RuCuC5N6O (I4mm)

RuCuC5N6O was built from FeCuC5N6O (I4mm) by replacing Fe by Ru.

How was it computed?
We optimised the atoms and lattice with plane-wave r2SCAN in VASP, keeping the symmetry. For comparison we relaxed it with the hybrid HSE06 (VASP) and PBEsol (VASP).

Computing times, on virtual CPUs of a shared Intel Xeon server
Method | k-points | One run
r2SCAN (VASP) | 5×5×5 | not given
PBEsol (VASP) | 5×5×5 | not given
LAK (VASP) | 5×5×5 | not given
HSE06 (VASP) | 2×2×2 | not given
DD-RSH-CAM (VASP) | 3×3×3 | not given
PBEsol+DMFT (w2dynamics) | 6×6×6 | 27 min on 8 CPUs
One run is the wall time to compute the 14-atom cell from scratch, at fixed geometry with those k-points, plus any analysis of its bands, orbitals and charges, which differs between methods. One run of DD-RSH-CAM (VASP) leaves out the run for its permittivity. Semilocal runs correct the energies, forces and stresses of HSE06 (VASP) for a coarse k-mesh, and a single run's time leaves them out. DMFT's k-points and times are for primitive cells, which can have fewer atoms, and one run covers its bands and all the iterations of its loop.

The formation energy's elemental references include diamond-cubic C. The HSE06 k-mesh is coarse, which can put its gap about 0.05 eV off. The spins were started parallel, and another order may lie lower.

Where are the atoms?
The crystal is tetragonal (I4mm). Its primitive cell in fractional coordinates:
a, b, c = 7.593, 7.593, 7.593 Å; α, β, γ = 122.76°, 122.76°, 85.28°
C 0.2949 0.2949 0
C 0.6679 0.6679 0.397
C 0.6679 0.2709 0
C 0.2709 0.2709 0.603
C 0.2709 0.6679 0
N 0.1909 0.1909 0
N 0.6373 0.6373 0
N 0.1615 0.1615 0.3777
N 0.1615 0.7838 0
N 0.7838 0.7838 0.6223
N 0.7838 0.1615 0
O 0.7401 0.7401 0
Ru 0.4788 0.4788 0
Cu 0.9964 0.9964 0

What is known of its stability?
At 0 K, the machine-learned potential PET-OMat-S finds no imaginary vibration at the zone centre. In r2SCAN it is unstable against its elements.

What does the calculation predict?
Method | Band gap (eV) | Formation energy (eV/atom) | Spin moment per atom (μB) | Volume per atom (Å³)
r2SCAN | 1.84 | 0.255 | 0.07 | 21.11
HSE06 | 3.66 | 0.271 | 0.07 | 21.41
PBEsol | 0.93 | 0.323 | 0.07 | 20.82

In r2SCAN the conduction edge is mainly Cu d. In Quantum ESPRESSO, PBEsol gives a band gap of 0.80 eV (while in VASP it gives 0.93 eV). The hybrid DD-RSH-CAM in the program VASP disagrees on the band gap, giving 5.74 eV. Dynamical mean-field theory (PBEsol+DMFT in w2dynamics; U = 9.4 eV and J = 0.98 eV on Cu d; U = 4.8 eV and J = 0.62 eV on Ru d; a static U of 6 eV on N p and 8 eV on O p) describes the paramagnet at 600 K. Such results depend on U and J, and a gap is typically 0.6 eV off. The paramagnet is an insulator, whose states are 43% Ru and Cu d just below the gap and 22% just above. It has a gap of about 1.8 eV and unscreened d moments of up to 0.7 μB.